Monoclinic K2Mn2Nb4O13 from first principles

The starting structure is that of K2Fe2Nb4O13 (C2/m), with Fe replaced by Mn.

Method
VASP relaxed the atoms and the lattice in PBE+U, with PBE PAW potentials (O, K_sv, Mn_pv, Nb_pv), a 520 eV cutoff, Gaussian smearing of 0.05 eV, U = 3.9 eV on Mn d and 6×6×3 k-points along the computed cell's own vectors. r2SCAN was run once at that geometry, with no U, from the same starting spins. The spins are collinear and spin–orbit coupling is left out, so no moment has an orbital part. An atom's moment is the part within a sphere round it, so the atoms' moments needn't add up to the cell's. In a test, such moments on V to Ni lay typically 0.2 to 0.4 μB from measured ordered moments. In a test, a search of spin orders like the one below ended with antiparallel spins for three in four known antiferromagnets, and with parallel ones for seven in eight ferromagnets.

Computing times, on virtual CPUs of a shared Intel Xeon server
Method | k-points | Work | Runs | Total CPU time
PBE+U (VASP) | 6×6×3 | 1 cell of 21 atoms, relaxed | 4 | 3.1 h
r2SCAN (VASP) | 6×6×3 | 1 cell of 21 atoms, fixed geometry | 1 | 92 min
A total includes any relaxation, mostly from another method's geometry, and further runs for band edges, spin states, other properties or references, whose cells and meshes can differ.

The PBE+U formation energy is against the pure elements, each relaxed by the same method but with no U on Mn. It includes the fitted corrections of Wang et al. (2021) that the Materials Project uses: −0.687 eV for each O and −1.668 eV for each Mn. In a test on known compounds, such values lay typically 0.05 eV per atom from measured enthalpies, and over 0.18 in one case of ten. It doesn't show whether the crystal is stable against other compounds.

Structure
The crystal is monoclinic (C2/m). Its 21-atom cell in extended XYZ format, in Å:
21
Lattice="0 -3.9306 0 -8.4234 1.9653 -0.0036 1.76 0 -9.5545" pbc="T T T"
O -0.95 -1.965 -5.849
O -5.713 0 -3.709
O 0.88 0 -4.777
O -1.74 -1.965 -8.97
O -4.923 0 -0.588
O -1.92 0 -4.014
O -4.743 -1.965 -5.544
O 0.232 0 -7.68
O -4.242 -1.965 -2.52
O -2.422 0 -7.039
O -6.896 -1.965 -1.878
O -2.026 0 -0.998
O -4.637 -1.965 -8.561
K -0.36 -1.965 -2.354
K -6.303 0 -7.204
Mn -3.216 -1.965 -6.944
Mn -3.448 0 -2.615
Nb -5.53 -1.965 -0.644
Nb -5.734 -1.965 -3.996
Nb -1.133 0 -8.914
Nb -0.929 0 -5.562

Spin moments in μB, in the same order of atoms:
PBE+U: 0.02 −0.02 0.00 0.02 −0.02 0.00 0.00 0.00 −0.02 0.02 0.00 −0.01 0.01 0.00 0.00 4.60 −4.60 0.02 0.02 −0.02 −0.02
r2SCAN: 0.02 −0.02 0.00 0.02 −0.02 −0.01 0.01 0.00 −0.05 0.05 0.00 −0.02 0.02 0.00 0.00 4.50 −4.50 0.03 0.03 −0.03 −0.03

Results
Property | Method and value
Net spin moment of the 21-atom cell | PBE+U gives 0.00 μB, r2SCAN gives 0.00 μB
Formation energy | PBE+U gives −2.793 eV/atom
Volume | PBE+U gives 15.07 Å³ per atom

In PBE+U the state given has antiparallel spins that cancel, and a gap at the computed k-points. Its spins started with sizes of 5 μB on Mn. The crystal was first relaxed from a start with parallel spins, and one other pattern of signs was then tried at that geometry. That lay 1 meV per atom of Mn below the first state, so it was relaxed in its turn and is the one given. The first had parallel spins, with a net moment of 10.00 μB for this cell. So small a difference leaves the true order open. The relaxation kept the symmetry of the atoms and their starting spins. Any distortions of under 0.02 Å were then averaged out.